Relaxed structures: SrAuP

Films of SrAuP were cut with (001) or (110) faces. Each has the bulk's composition, and bare surfaces. Indices refer to the conventional cell of the ordered crystal (P213). The in-plane lattice was held at the bulk's, and all atoms relaxed.

SrAuP (P213), relaxed in r2SCAN+D4:
{"group": "P2_13", "cell": {"a": 6.59}, "sites": [["Au", "4a", 0.091, 0.591, 0.909], ["P", "4a", 0.1982, 0.3018, 0.6982], ["Sr", "4a", 0.0766, 0.0766, 0.0766]]}

The (001) surface of SrAuP (P213), 9.8 Å film, relaxed in r2SCAN+D4:
18
Lattice="6.5905 0 0 0 6.5905 0 0 0 22.1302" pbc="T T F"
P 1.226 1.311 6.479
Sr 2.827 3.659 7.176
Au 6.16 2.596 7.504
Sr 6.078 6.013 8.242
Au 2.621 0.652 8.401
P 4.496 2.086 9.117
P 2.034 5.258 9.654
Sr 0.536 2.776 10.543
Au 3.871 3.939 10.632
Au 0.576 5.947 11.498
Sr 3.831 0.52 11.587
P 5.33 4.628 12.476
P 1.201 1.209 13.013
Au 5.916 2.643 13.729
Sr 2.783 3.873 13.889
Au 2.864 0.7 14.626
Sr 6.122 6.227 14.954
P 4.521 1.984 15.651

The (110) surface of SrAuP (P213), 9.3 Å film, relaxed in HSE06:
24
Lattice="6.6337 0 0 0 9.3814 0 0 0 21.3706" pbc="T T F"
Sr 2.827 7.296 6.685
Sr 3.883 2.99 7.197
P 1.458 4.714 7.204
P 2.09 0.656 7.312
Au 6.258 6.059 7.703
Au 0.625 2.56 8.086
Au 3.959 0.068 8.799
P 4.544 7.021 9.032
Au 2.506 5.391 9.398
Sr 0.399 8.811 9.472
P 5.358 1.986 9.585
Sr 5.893 4.727 10.575
Sr 2.576 2.309 10.796
P 2.041 5.05 11.785
Sr 3.716 7.606 11.899
Au 5.823 1.646 11.973
P 1.228 0.015 12.339
Au 0.642 6.968 12.571
Au 3.942 4.476 13.284
Au 2.941 0.977 13.667
P 5.407 6.38 14.058
P 4.775 2.322 14.166
Sr 0.567 4.046 14.174
Sr 6.144 9.121 14.686

The (110) surface of SrAuP (P213), 9.3 Å film, relaxed in PBEsol:
24
Lattice="6.544 0 0 0 9.2546 0 0 0 21.3706" pbc="T T F"
Sr 2.781 7.196 6.694
Sr 3.889 3.008 7.249
P 1.421 4.638 7.232
P 2.08 0.674 7.339
Au 6.141 5.976 7.713
Au 0.621 2.517 8.129
Au 3.899 0.066 8.839
P 4.445 6.923 9.044
Au 2.478 5.336 9.398
Sr 0.416 8.643 9.478
P 5.29 1.944 9.609
Sr 5.803 4.662 10.575
Sr 2.531 2.279 10.795
P 2.018 4.997 11.761
Sr 3.688 7.552 11.893
Au 5.75 1.605 11.972
P 1.173 0.018 12.327
Au 0.627 6.874 12.531
Au 3.893 4.424 13.242
Au 2.869 0.965 13.658
P 5.352 6.267 14.031
P 4.693 2.303 14.139
Sr 0.617 3.933 14.121
Sr 6.053 8.999 14.676

The (110) surface of SrAuP (P213), 9.3 Å film, relaxed in r2SCAN:
24
Lattice="6.6185 0 0 0 9.3599 0 0 0 21.3706" pbc="T T F"
Sr 2.819 7.278 6.664
Sr 3.919 3.019 7.206
P 1.433 4.691 7.197
P 2.1 0.671 7.31
Au 6.229 6.048 7.697
Au 0.623 2.547 8.103
Au 3.943 0.066 8.815
P 4.517 7 9.028
Au 2.497 5.369 9.386
Sr 0.41 8.758 9.467
P 5.351 1.968 9.599
Sr 5.869 4.719 10.581
Sr 2.56 2.301 10.79
P 2.042 5.052 11.771
Sr 3.719 7.622 11.904
Au 5.806 1.65 11.984
P 1.208 0.02 12.343
Au 0.634 6.954 12.556
Au 3.932 4.473 13.268
Au 2.92 0.972 13.674
P 5.409 6.349 14.06
P 4.742 2.329 14.174
Sr 0.61 4.001 14.165
Sr 6.128 9.102 14.707

The (110) surface of SrAuP (P213), 9.3 Å film, relaxed in r2SCAN+D4:
24
Lattice="6.5905 0 0 0 9.3203 0 0 0 21.3706" pbc="T T F"
Sr 2.823 7.244 6.66
Sr 3.915 3.01 7.205
P 1.426 4.669 7.194
P 2.094 0.667 7.307
Au 6.194 6.019 7.7
Au 0.618 2.532 8.11
Au 3.926 0.063 8.826
P 4.492 6.967 9.042
Au 2.478 5.348 9.385
Sr 0.416 8.71 9.464
P 5.325 1.961 9.605
Sr 5.835 4.698 10.589
Sr 2.54 2.292 10.781
P 2.03 5.03 11.765
Sr 3.712 7.601 11.907
Au 5.773 1.643 11.986
P 1.197 0.024 12.329
Au 0.63 6.928 12.545
Au 3.913 4.459 13.261
Au 2.899 0.971 13.671
P 5.389 6.323 14.064
P 4.721 2.321 14.177
Sr 0.62 3.98 14.165
Sr 6.118 9.067 14.711
